Relaxed structures: SrZnGa2

In SrZnGa2, every Sr atom was replaced by Na, Ba, La or Eu. Each began in the structure of SrZnGa2, and the atoms and the lattice relaxed within its symmetry.

SrZnGa2 (Cmcm), relaxed in PBEsol (VASP):
{"group": "Cmcm", "cell": {"a": 4.606, "b": 10.627, "c": 6.75}, "sites": [["Ga", "8f", 0, 0.3767, 0.5571], ["Sr", "4c", 0, 0.0927, 0.75], ["Zn", "4c", 0, 0.206, 0.25]]}

SrZnGa2 (Cmcm), relaxed in r2SCAN (VASP):
{"group": "Cmcm", "cell": {"a": 4.695, "b": 10.714, "c": 6.766}, "sites": [["Ga", "8f", 0, 0.3791, 0.5586], ["Sr", "4c", 0, 0.0952, 0.75], ["Zn", "4c", 0, 0.2076, 0.25]]}

BaZnGa2 (Cmcm), relaxed in PBEsol (VASP):
{"group": "Cmcm", "cell": {"a": 4.978, "b": 10.799, "c": 6.667}, "sites": [["Ba", "4c", 0, 0.0987, 0.75], ["Ga", "8f", 0, 0.3804, 0.558], ["Zn", "4c", 0, 0.2129, 0.25]]}

BaZnGa2 (Cmcm), held on the lattice of SrZnGa2, relaxed in PBEsol (VASP):
{"group": "Cmcm", "cell": {"a": 4.606, "b": 10.627, "c": 6.751}, "sites": [["Ba", "4c", 0, 0.0883, 0.75], ["Ga", "8f", 0, 0.3732, 0.5594], ["Zn", "4c", 0, 0.2103, 0.25]]}
